Relaxed structures: Au2HgSnSeTe3

In Au2HgSnSeTe3, every Hg atom was replaced by Zn or Cd. Each began in the structure of Au2HgSnSeTe3, and the atoms and the lattice relaxed within its symmetry.

Au2HgSnSeTe3 (Cm), relaxed in PBEsol (our DFT code):
{"group": "Cm", "cell": {"a": 8.964, "b": 8.964, "c": 7.616, "beta": 125.61}, "sites": [["Au", "4b", 0.0094, 0.2395, 0], ["Hg", "2a", 0.0028, 0.5, 0.514], ["Se", "2a", 0.3797, 0.5, 0.7721], ["Sn", "2a", 0.4917, 0.5, 0.5203], ["Te", "2a", 0.3806, 0, 0.7834], ["Te", "4b", 0.3753, 0.2523, 0.2414]]}

Au2HgSnSeTe3 (Cm), relaxed in AM05 (VASP):
{"group": "Cm", "cell": {"a": 8.993, "b": 8.988, "c": 7.649, "beta": 125.59}, "sites": [["Au", "4b", 0.007, 0.2409, 0.0014], ["Hg", "2a", 0.0059, 0.5, 0.5137], ["Se", "2a", 0.3836, 0.5, 0.773], ["Sn", "2a", 0.4935, 0.5, 0.5199], ["Te", "2a", 0.3815, 0, 0.7821], ["Te", "4b", 0.3728, 0.2529, 0.2405]]}

Au2HgSnSeTe3 (Cm), relaxed in vdW-DF3-opt2 (Quantum ESPRESSO) (doubtful: the cells may differ in a second way, such as a distortion that only some of them made, so their differences needn't come from the stated change):
{"group": "Cm", "cell": {"a": 9.056, "b": 9.016, "c": 7.637, "beta": 126.11}, "sites": [["Au", "4b", 0.0366, 0.2249, 0.9877], ["Hg", "2a", 0.4372, 0, 0.4923], ["Se", "2a", 0.3523, 0.5, 0.7579], ["Sn", "2a", 0.4837, 0.5, 0.5315], ["Te", "2a", 0.3751, 0, 0.8122], ["Te", "4b", 0.4013, 0.2555, 0.2516]]}

Au2HgSnSeTe3 (Cm), relaxed in r2SCAN (our DFT code) (doubtful: this method may have relaxed the cell to another structure than the given one):
{"group": "Cm", "cell": {"a": 9.005, "b": 8.984, "c": 7.679, "beta": 125.58}, "sites": [["Au", "4b", 0.0327, 0.231, 0.9899], ["Hg", "2a", 0.4499, 0, 0.4952], ["Se", "2a", 0.3623, 0.5, 0.7619], ["Sn", "2a", 0.4855, 0.5, 0.5301], ["Te", "2a", 0.3732, 0, 0.8004], ["Te", "4b", 0.3939, 0.2567, 0.2526]]}

Au2HgSnSeTe3 (Cm), relaxed in HSE06 (our DFT code):
{"group": "Cm", "cell": {"a": 8.972, "b": 9.018, "c": 7.694, "beta": 125.21}, "sites": [["Au", "4b", 0.009, 0.2396, 0.0004], ["Hg", "2a", 0.0003, 0.5, 0.5114], ["Se", "2a", 0.381, 0.5, 0.7641], ["Sn", "2a", 0.4937, 0.5, 0.52], ["Te", "2a", 0.3767, 0, 0.7799], ["Te", "4b", 0.3773, 0.2554, 0.2482]]}

Au2ZnSnSeTe3 (Cm), relaxed in HSE06 (our DFT code):
{"group": "Cm", "cell": {"a": 8.731, "b": 8.797, "c": 7.654, "beta": 124.63}, "sites": [["Au", "4b", 0.4997, 0.257, 0.0011], ["Se", "2a", 0.3701, 0.5, 0.7552], ["Sn", "2a", 0.4944, 0.5, 0.5147], ["Te", "2a", 0.3849, 0, 0.7636], ["Te", "4b", 0.3779, 0.2414, 0.2587], ["Zn", "2a", 0.0196, 0.5, 0.5194]]}

Au2CdSnSeTe3 (Cm), unstable to distortion according to a learned potential, relaxed in AM05 (VASP):
{"group": "Cm", "cell": {"a": 8.954, "b": 8.966, "c": 7.656, "beta": 125.37}, "sites": [["Au", "4b", 0.0048, 0.2423, 0.0011], ["Cd", "2a", 0.0143, 0.5, 0.519], ["Se", "2a", 0.3845, 0.5, 0.772], ["Sn", "2a", 0.4923, 0.5, 0.5164], ["Te", "2a", 0.3796, 0, 0.7783], ["Te", "4b", 0.3721, 0.2512, 0.2423]]}

Au2CdSnSeTe3 (Cm), unstable to distortion according to a learned potential, relaxed in vdW-DF3-opt2 (Quantum ESPRESSO) (doubtful: the cells may differ in a second way, such as a distortion that only some of them made, so their differences needn't come from the stated change):
{"group": "Cm", "cell": {"a": 8.976, "b": 9.032, "c": 7.673, "beta": 125.33}, "sites": [["Au", "4b", 0.0234, 0.2339, 0.992], ["Cd", "2a", 0.4855, 0, 0.516], ["Se", "2a", 0.3632, 0.5, 0.7652], ["Sn", "2a", 0.4808, 0.5, 0.5195], ["Te", "2a", 0.3698, 0, 0.7917], ["Te", "4b", 0.389, 0.2527, 0.248]]}

Au2CdSnSeTe3 (Cm), unstable to distortion according to a learned potential, relaxed in r2SCAN (our DFT code):
{"group": "Cm", "cell": {"a": 8.974, "b": 9.002, "c": 7.693, "beta": 125.15}, "sites": [["Au", "4b", 0.0119, 0.2418, 0.9998], ["Cd", "2a", 0.0078, 0.5, 0.5196], ["Se", "2a", 0.3782, 0.5, 0.7668], ["Sn", "2a", 0.4877, 0.5, 0.5164], ["Te", "2a", 0.3723, 0, 0.7778], ["Te", "4b", 0.3772, 0.2527, 0.2462]]}

Au2CdSnSeTe3 (Cm), unstable to distortion according to a learned potential, relaxed in HSE06 (our DFT code):
{"group": "Cm", "cell": {"a": 8.97, "b": 9.007, "c": 7.704, "beta": 125.17}, "sites": [["Au", "4b", 0.0045, 0.2427, 0.0015], ["Cd", "2a", 0.0147, 0.5, 0.5192], ["Se", "2a", 0.3846, 0.5, 0.7646], ["Sn", "2a", 0.4929, 0.5, 0.5155], ["Te", "2a", 0.3747, 0, 0.7739], ["Te", "4b", 0.3741, 0.2537, 0.2482]]}
